Hexagonal HfCuGa from first principles

HfCuGa was derived from HfAuGa (P-6m2) by replacing Au by Cu.

How was it computed?
Our DFT code relaxed the cell in r2SCAN, with our DFT code's soft PAW datasets, plane waves to 500 eV, Gaussian smearing of 0.1 eV. A copy was also relaxed with the hybrid HSE06 (our DFT code), PBEsol (our DFT code) and the machine-learned potential PET-OMat-S.

Computing times, on virtual CPUs of a shared AMD EPYC server
Method | k-points | One run
r2SCAN (our DFT code) | 9×9×6 | 70 s on 1 CPU
PBEsol (our DFT code) | 9×9×6 | 43 s on 1 CPU
SCAN+rVV10 (VASP) | 9×9×6 | not given
r2SCAN+SOC (our DFT code) | 9×9×6 | 2.6 min on 1 CPU
HSE06 (our DFT code) | 7×7×5 | 91 s on 4 CPUs
PET-OMat-S | n/a | under 1 s on 1 CPU
One run is the wall time to compute the 6-atom cell from scratch, at fixed geometry with those k-points, plus any analysis of its bands, orbitals and charges, which differs between methods.

HSE06 tends to make a metal's bands too wide and its moments too large, so a GGA is often nearer to measurement. The density of states is a broadened average over interpolated bands, and can be 20% or more from the value at the Fermi level itself.

Where are the atoms?
data_HfCuGa
_symmetry_space_group_name_H-M 'P-6m2'
_symmetry_Int_Tables_number 187
_cell_length_a 4.141
_cell_length_b 4.141
_cell_length_c 6.485
_cell_angle_alpha 90
_cell_angle_beta 90
_cell_angle_gamma 120
loop_
_atom_site_label
_atom_site_fract_x
_atom_site_fract_y
_atom_site_fract_z
Ga1 0.6667 0.3333 0.2727
Hf1 0 0 0
Hf2 0 0 0.5
Cu1 0.3333 0.6667 0.2055

What is known of its stability?
At 0 K, r2SCAN finds no imaginary vibration at the zone centre.

What does the calculation predict?
Property | Method and value
Formation energy (eV/atom) | r2SCAN gives −0.448, HSE06 gives −0.429, PBEsol gives −0.436, PET-OMat-S gives −0.395
Volume per atom (Å³) | r2SCAN gives 16.05, HSE06 gives 16.34, PBEsol gives 15.78, PET-OMat-S gives 16.36
Bulk modulus (GPa) | HSE06 gives 132, PBEsol gives 141, PET-OMat-S gives 124
Density of states within 0.4 eV of E_F (states/eV per atom) | r2SCAN gives 0.34, HSE06 gives 0.28, PBEsol gives 0.43
Shear modulus (GPa) | HSE06 gives 88, PBEsol gives 85, PET-OMat-S gives 74
Debye temperature from elasticity (K) | HSE06 gives 375, PBEsol gives 367, PET-OMat-S gives 344

It has no band gap in r2SCAN, and the states at the Fermi level are mainly Hf d. It has none in HSE06 either.